Tetragonal Ti2Fe2RhPdAl2 from first principles

This crystal was derived from Ti2Fe2RhPtAl2 (P-4m2) by replacing Pt by Pd.

Method
The geometry is from PBEsol (our DFT code, 420 eV cutoff) under symmetry constraints. Single-point runs followed with the hybrid HSE06 (our DFT code) and v2-sregTM (VASP). Values from the machine-learned potential PET-OMat-S follow a separate relaxation.

Computing times, on virtual CPUs of a shared AMD EPYC server
Method | k-points | One run
PBEsol (our DFT code) | 9×9×6 | 1.8 min on 1 CPU
v2-sregTM (VASP) | 9×9×6 | not given
r2SCAN (GPAW) | 9×9×6 | not given
HSE06 (our DFT code) | 7×7×5 | 1.7 min on 8 CPUs
PET-OMat-S | n/a | under 1 s on 1 CPU
PBEsol+DMFT (w2dynamics) | 10×10×8 | not given
One run is the wall time to compute the 8-atom cell from scratch, at fixed geometry with those k-points, plus any analysis of its bands, orbitals and charges, which differs between methods. DMFT's k-points and times are for primitive cells, which can have fewer atoms, and one run covers its bands and all the iterations of its loop.

HSE06 tends to make a metal's bands too wide and its moments too large, so a GGA is often nearer to measurement. v2-sregTM is a simplified and regularised form of Tao and Mo's meta-GGA. The density of states is a broadened average over interpolated bands, and can be 20% or more from the value at the Fermi level itself. The spins were started parallel, and another order may lie lower.

Structure
data_Ti2Fe2RhPdAl2
_symmetry_space_group_name_H-M 'P-4m2'
_symmetry_Int_Tables_number 115
_cell_length_a 4.191
_cell_length_b 4.191
_cell_length_c 5.946
_cell_angle_alpha 90
_cell_angle_beta 90
_cell_angle_gamma 90
loop_
_atom_site_label
_atom_site_fract_x
_atom_site_fract_y
_atom_site_fract_z
Al1 0.5 0 0.2506
Ti1 0 0.5 0.2453
Fe1 0 0 0
Fe2 0.5 0.5 0.5
Rh1 0.5 0.5 0
Pd1 0 0 0.5

Stability
At 0 K, PET-OMat-S finds no imaginary vibration in a supercell of 64 atoms.

Properties
Property | Method and value
Formation energy (eV/atom) | PBEsol gives −0.685, PET-OMat-S gives −0.671
Spin moment per atom (μB) | PBEsol gives 0.03, HSE06 gives 0.12, v2-sregTM gives 0.12
Volume per atom (Å³) | PBEsol gives 13.06, PET-OMat-S gives 13.50
Bulk modulus (GPa) | PET-OMat-S gives 181
Density of states at E_F (states/eV per atom) | PBEsol gives 0.49, HSE06 gives 0.16, v2-sregTM gives 0.37

It has no band gap in PBEsol. It has none in HSE06 either. Dynamical mean-field theory (PBEsol+DMFT in w2dynamics; U = 6.6 eV and J = 0.82 eV on Fe d; U = 5.1 eV and J = 0.7 eV on Pd d; U = 4.5 eV and J = 0.67 eV on Rh d; U = 3.7 eV and J = 0.57 eV on Ti d) describes the paramagnet at 600 K. Such results depend on U and J. The paramagnet is a Fermi liquid. It has a mass enhancement of 1.5 and no large unscreened d moment.